Relaxed structures: Hf3ZrO8

In Hf3ZrO8, every Zr atom was replaced by Ti, Nb or Sn. Each began in the structure of Hf3ZrO8, and the atoms and the lattice relaxed within its symmetry.

Hf3TiO8 (Pmm2), unstable to distortion according to a learned potential, relaxed in PBEsol:
{"group": "Pmm2", "cell": {"a": 3.513, "b": 7.06, "c": 5.174}, "sites": [["Hf", "1d", 0.5, 0.5, 0.5081], ["Hf", "2g", 0, 0.2504, 0.0012], ["O", "1a", 0, 0, 0.1787], ["O", "1a", 0, 0, 0.6594], ["O", "1b", 0, 0.5, 0.21], ["O", "1b", 0, 0.5, 0.7086], ["O", "2h", 0.5, 0.2402, 0.3159], ["O", "2h", 0.5, 0.2489, 0.8054], ["Ti", "1c", 0.5, 0, 0.4901]]}

Hf3NbO8 (Pmm2), relaxed in PBEsol:
{"group": "Pmm2", "cell": {"a": 3.562, "b": 7.112, "c": 5.117}, "sites": [["Hf", "1d", 0.5, 0.5, 0.5029], ["Hf", "2g", 0, 0.2498, 0.0012], ["Nb", "1c", 0.5, 0, 0.5012], ["O", "1a", 0, 0, 0.2023], ["O", "1a", 0, 0, 0.6895], ["O", "1b", 0, 0.5, 0.2047], ["O", "1b", 0, 0.5, 0.7048], ["O", "2h", 0.5, 0.2473, 0.2994], ["O", "2h", 0.5, 0.2499, 0.7968]]}

Hf3SnO8 (Pmm2), unstable to distortion according to a learned potential, relaxed in PBEsol:
{"group": "Pmm2", "cell": {"a": 3.548, "b": 7.178, "c": 5.239}, "sites": [["Hf", "1d", 0.5, 0.5, 0.5069], ["Hf", "2g", 0, 0.253, 0.0009], ["O", "1a", 0, 0, 0.1794], ["O", "1a", 0, 0, 0.6875], ["O", "1b", 0, 0.5, 0.2017], ["O", "1b", 0, 0.5, 0.7001], ["O", "2h", 0.5, 0.2492, 0.3077], ["O", "2h", 0.5, 0.2574, 0.8089], ["Sn", "1c", 0.5, 0, 0.4895]]}

Hf3TiO8 (Pmm2), held on the lattice of Hf3ZrO8, relaxed in PBEsol:
{"group": "Pmm2", "cell": {"a": 3.572, "b": 7.142, "c": 5.169}, "sites": [["Hf", "1d", 0.5, 0.5, 0.5101], ["Hf", "2g", 0, 0.2512, 0.0006], ["O", "1a", 0, 0, 0.1726], ["O", "1a", 0, 0, 0.6564], ["O", "1b", 0, 0.5, 0.2089], ["O", "1b", 0, 0.5, 0.7056], ["O", "2h", 0.5, 0.2392, 0.3186], ["O", "2h", 0.5, 0.2532, 0.8096], ["Ti", "1c", 0.5, 0, 0.4886]]}
